Relaxed structures: TlZnCl3

In TlZnCl3, one Cl atom in 18 (site 2 of 3) was replaced by Te or I. All runs used one cell of 30 atoms, in which the atoms and the lattice relaxed.

Te substituting for Cl (site 2 of 3) in TlZnCl3 (Cc), 1 in 18, spin-polarized, relaxed in HSE06:
30
Lattice="-6.2195 -0.1488 -6.8933 -0.0808 -11.5395 -0.1521 -6.1393 5.8213 6.8278" pbc="T T T"
Tl -6.467 -9.653 -6.795
Cl -6.057 -5.902 -4.903
Tl -7.064 -2.481 -3.884
Cl -5.55 0.407 -3.858
Zn -7.902 -6.319 -3.552
Cl -8.342 -8.493 -3.312
Tl -3.161 -7.928 -3.325
Zn -3.641 -0.673 -3.336
Cl -4.012 -2.884 -3.239
Cl -7.177 -5.343 -1.522
Cl -2.891 0.328 -1.36
Te -6.84 -0.774 -0.898
Cl -10.731 -6.443 -0.67
Cl -2.36 -6.561 -0.568
Tl -4.28 -3.684 -0.167
Cl -1.249 -2.999 -0.154
Zn -8.999 -5.151 -0.081
Zn -0.67 -5.166 -0.147
Zn -4.794 0.476 0.044
Tl -8.195 2.155 0.048
Cl -5.217 -8.873 0.332
Cl -9.62 -3.034 0.297
Cl -8.079 -6.019 1.903
Cl -3.932 -0.618 1.97
Cl -7.546 0.329 2.638
Cl -3.465 -4.969 2.716
Tl -5.156 -7.634 3.378
Zn -5.728 -0.743 3.433
Cl -6.321 -2.874 3.822
Cl -4.957 0.388 5.316

Te substituting for Cl (site 2 of 3) in TlZnCl3 (Cc), 1 in 18, spin-polarized, relaxed in PBEsol:
30
Lattice="-5.9924 -0.1264 -6.7338 -0.0281 -10.91 -0.1695 -5.9119 5.5421 6.653" pbc="T T T"
Tl -6.253 -9.011 -6.596
Cl -5.728 -5.6 -4.839
Tl -6.837 -2.427 -3.811
Cl -5.345 0.466 -3.71
Zn -7.58 -6.027 -3.54
Cl -8.031 -8.178 -3.319
Tl -3.068 -7.55 -3.242
Zn -3.461 -0.647 -3.242
Cl -3.842 -2.83 -3.137
Cl -6.803 -5.079 -1.535
Cl -2.69 0.409 -1.329
Te -6.601 -0.742 -0.943
Cl -10.339 -6.103 -0.636
Cl -2.246 -6.288 -0.547
Zn -0.617 -4.842 -0.186
Cl -1.231 -2.713 -0.215
Zn -8.606 -4.824 -0.123
Tl -4.254 -3.353 -0.121
Zn -4.613 0.516 0.019
Tl -7.947 2.135 0.008
Cl -9.18 -2.71 0.248
Cl -4.998 -8.227 0.294
Cl -7.635 -5.664 1.823
Cl -3.668 -0.568 1.889
Cl -7.242 0.416 2.551
Cl -3.332 -4.653 2.652
Zn -5.455 -0.677 3.319
Tl -5.011 3.59 3.511
Cl -6.049 -2.777 3.727
Cl -4.66 0.488 5.148

Te substituting for Cl (site 2 of 3) in TlZnCl3 (Cc), 1 in 18, spin-polarized, relaxed in r2SCAN:
30
Lattice="-6.0691 -0.1264 -6.8535 -0.0231 -11.0693 -0.1742 -5.9025 5.628 6.6939" pbc="T T T"
Cl -5.791 -5.681 -4.957
Tl -6.897 -2.407 -3.931
Cl -5.327 0.516 -3.822
Zn -7.647 -6.109 -3.631
Cl -8.094 -8.268 -3.419
Tl -3.17 -7.652 -3.28
Zn -3.47 -0.639 -3.328
Cl -3.858 -2.829 -3.235
Cl -10.692 0.327 -1.674
Cl -6.85 -5.16 -1.624
Cl -2.709 0.375 -1.379
Te -6.65 -0.733 -0.961
Cl -10.367 -6.214 -0.709
Cl -2.268 -6.33 -0.565
Cl -1.21 -2.785 -0.254
Zn -8.658 -4.889 -0.193
Zn -0.592 -4.924 -0.198
Tl -4.255 -3.491 -0.141
Zn -4.637 0.512 -0.01
Tl -8.035 2.189 0.023
Tl -0.34 -9.02 0.173
Cl -4.989 -8.372 0.238
Cl -9.279 -2.786 0.183
Cl -7.63 -5.707 1.756
Cl -3.674 -0.558 1.876
Cl -7.228 0.472 2.605
Cl -3.31 -4.706 2.68
Zn -5.456 -0.688 3.333
Tl -5.083 3.6 3.543
Cl -6.08 -2.786 3.723

I substituting for Cl (site 2 of 3) in TlZnCl3 (Cc), 1 in 18, relaxed in HSE06 (doubtful: two programs disagree under PBEsol):
30
Lattice="-6.3844 -0.1056 -6.8543 -0.0442 -11.1592 -0.1197 -6.4528 5.6304 6.8876" pbc="T T T"
Cl -6.305 -5.823 -4.735
Cl -5.681 0.558 -3.99
Tl -7.366 -2.099 -3.708
Zn -8.18 -6.188 -3.42
Zn -3.868 -0.609 -3.366
Cl -4.35 -2.794 -3.252
Cl -8.675 -8.351 -3.158
Cl -7.5 -5.206 -1.39
Cl -3.129 0.352 -1.352
Cl -11.558 0.294 -1.251
Cl -2.27 -6.495 -0.586
Cl -11.015 -6.433 -0.605
I -6.868 -1.029 -0.399
Tl -4.297 -3.927 -0.201
Tl -0.141 -9.35 -0.13
Zn -9.362 -5.032 -0.01
Zn -0.651 -5.041 -0.011
Cl -1.378 -2.922 0.024
Cl -5.591 -8.411 0.128
Zn -4.935 0.595 0.102
Tl -8.572 2.052 0.122
Cl -10.079 -2.928 0.205
Cl -8.509 -5.813 2.039
Cl -4.056 -0.095 2.182
Cl -3.585 -4.91 2.75
Cl -7.667 0.824 3.012
Tl -9.414 -1.838 3.312
Zn -5.897 -0.47 3.543
Tl -5.259 3.602 3.464
Cl -6.478 -2.629 3.66

I substituting for Cl (site 2 of 3) in TlZnCl3 (Cc), 1 in 18, relaxed in PBEsol (doubtful: two programs disagree under PBEsol):
30
Lattice="-6.3035 -0.0856 -6.7815 -0.0039 -10.3581 -0.1357 -6.236 5.2595 6.6766" pbc="T T T"
Cl -6.129 -5.467 -4.8
Cl -5.548 0.673 -3.887
Tl -7.256 -1.999 -3.695
Zn -7.982 -5.768 -3.488
Zn -3.785 -0.571 -3.353
Cl -4.282 -2.727 -3.254
Cl -8.533 -7.886 -3.196
Cl -7.249 -4.772 -1.505
Cl -11.238 0.394 -1.435
Cl -2.988 0.427 -1.403
Cl -10.745 -6.018 -0.651
Cl -2.226 -6.091 -0.598
I -6.697 -0.981 -0.457
Zn -9.103 -4.595 -0.158
Tl -4.218 -3.632 -0.203
Tl -0.165 -8.658 -0.06
Zn -0.615 -4.635 -0.079
Cl -9.855 -2.524 0.032
Cl -1.355 -2.543 -0.035
Zn -4.786 0.627 0.031
Cl -5.418 -7.608 0.094
Tl -8.396 1.99 0.087
Cl -8.181 -5.36 1.843
Cl -3.866 -0.174 2.022
Cl -3.404 -4.411 2.695
Cl -7.45 0.839 2.886
Tl -9.206 -1.802 3.159
Zn -5.702 -0.475 3.36
Tl -5.184 3.341 3.415
Cl -6.31 -2.599 3.534

I substituting for Cl (site 2 of 3) in TlZnCl3 (Cc), 1 in 18, relaxed in r2SCAN (doubtful: two programs disagree under PBEsol):
30
Lattice="-6.5025 -0.0823 -6.9423 0.0241 -10.3474 -0.1602 -6.2453 5.287 6.6577" pbc="T T T"
Cl -6.286 -5.434 -5.001
Cl -5.588 -9.578 -4.079
Tl -7.422 -1.954 -3.863
Zn -8.152 -5.76 -3.691
Cl -8.758 -7.87 -3.452
Cl -4.365 -2.71 -3.39
Zn -3.875 -0.548 -3.437
Cl -7.396 -4.816 -1.678
Cl -11.423 0.461 -1.66
Cl -3.049 0.415 -1.47
Cl -2.203 -6.102 -0.627
Cl -10.91 4.305 -0.58
I -6.776 -1 -0.526
Zn -9.264 -4.551 -0.343
Tl -4.3 -3.709 -0.254
Cl -10.072 -2.496 -0.246
Zn -0.602 -4.614 -0.123
Cl -1.385 -2.53 -0.115
Tl -0.233 -8.691 0.032
Cl -5.449 -7.588 0.003
Zn -4.856 0.626 -0.026
Tl -8.536 2.011 -0.015
Cl -8.275 -5.218 1.683
Cl -3.89 -0.223 1.936
Cl -3.336 -4.321 2.691
Cl -7.439 0.88 2.832
Tl -9.277 -1.785 3.012
Zn -5.709 -0.474 3.328
Cl -6.34 -2.594 3.533
Tl -5.322 3.447 3.455
